Relaxed structures: W2SeTe3

The amount of Ta in W2SeTe3 was varied, by putting it in place of one W atom (next to 3 Se and 3 Te) in cells of 24 and 12 atoms. In each cell the atoms and the lattice relaxed.

Ta substituting for W (next to 3 Se and 3 Te) in W2SeTe3 (P3m1), 12.5% Ta, relaxed in rev-vdW-DF2 (VASP):
{"group": "P3m1", "cell": {"a": 7.002, "c": 13.714}, "sites": [["Se", "1c", "2/3", "1/3", 0.3772], ["Se", "3d", 0.1687, 0.3374, 0.3793], ["Ta", "1a", 0, 0, 0.2642], ["Te", "1a", 0, 0, 0.61], ["Te", "1a", 0, 0, 0.8777], ["Te", "1c", "2/3", "1/3", 0.1287], ["Te", "3d", 0.0001, 0.5001, 0.6099], ["Te", "3d", 0.1683, 0.3365, 0.1262], ["Te", "3d", 0.5001, 0.0002, 0.8777], ["W", "1c", "2/3", "1/3", 0.7434], ["W", "3d", 0.002, 0.501, 0.2629], ["W", "3d", 0.1668, 0.3335, 0.7436]]}

Ta substituting for W (next to 3 Se and 3 Te) in W2SeTe3 (P3m1), 25% Ta, spin-polarized, relaxed in rev-vdW-DF2 (VASP):
12
Lattice="3.5107 0 0 -1.7554 3.0404 0 0 0 27.5865" pbc="T T T"
Te 0 0 1.702
Ta 1.755 1.013 3.634
Se 0 0 5.26
Te 1.755 1.013 8.458
W 0 0 10.292
Te 1.755 1.013 12.123
Te 0 0 15.542
W 1.755 1.013 17.388
Se 0 0 18.984
Te 1.755 1.013 22.214
W 0 0 24.044
Te 1.755 1.013 25.879
